Relaxed structures: GeO2

The outermost plane of O on both faces of a (101) film of GeO2 was replaced by S or Se. The film has 18 atoms in its cell. They relaxed, at the in-plane lattice that an earlier step gave it.

A (101) film of GeO2, about 7 Å thick, relaxed in LDA (GPAW):
18
Lattice="4.3835 0 0 0 5.2407 0 0 0 19.2685" pbc="T T F"
O 1.415 2.555 6.439
O 0.776 5.175 6.439
Ge 1.977 1.065 7.254
Ge 0.215 3.685 7.254
O 3.572 2.183 7.883
O 3.003 4.803 7.883
O 1.346 1.006 8.97
O 0.845 3.626 8.97
Ge 0 2.099 9.634
Ge 2.192 4.719 9.634
O 3.538 0.572 10.298
O 3.037 3.192 10.298
O 0.811 2.015 11.386
O 1.38 4.636 11.386
Ge 4.169 0.513 12.014
Ge 2.407 3.133 12.014
O 2.968 1.643 12.83
O 3.607 4.263 12.83

A (101) film of GeO2, about 7 Å thick, with S for the outermost O, relaxed in LDA (GPAW):
18
Lattice="4.3835 0 0 0 5.2407 0 0 0 19.375" pbc="T T F"
S 0.418 0.116 5.928
S 1.773 2.736 5.928
Ge 2.196 1.023 7.248
Ge 4.38 3.643 7.248
O 3.586 2.134 8.014
O 2.99 4.754 8.014
O 1.359 0.997 8.942
O 0.832 3.618 8.942
Ge 0 2.099 9.687
Ge 2.192 4.719 9.687
O 3.551 0.58 10.433
O 3.024 3.2 10.433
O 0.798 2.064 11.361
O 1.394 4.684 11.361
Ge 0.004 0.555 12.127
Ge 2.188 3.175 12.127
S 2.61 1.462 13.447
S 3.965 4.082 13.447

A (101) film of GeO2, about 7 Å thick, with Se for the outermost O, relaxed in LDA (GPAW):
18
Lattice="4.3835 0 0 0 5.2407 0 0 0 19.375" pbc="T T F"
Se 0.325 0.187 5.773
Se 1.866 2.807 5.773
Ge 2.25 1.015 7.228
Ge 4.326 3.635 7.228
O 3.562 2.137 8.038
O 3.013 4.757 8.038
O 1.348 0.981 8.914
O 0.844 3.601 8.914
Ge 0 2.099 9.687
Ge 2.192 4.719 9.687
O 3.54 0.597 10.461
O 3.036 3.217 10.461
O 0.821 2.061 11.337
O 1.371 4.682 11.337
Ge 0.058 0.563 12.147
Ge 2.134 3.183 12.147
Se 2.517 1.391 13.602
Se 4.058 4.011 13.602
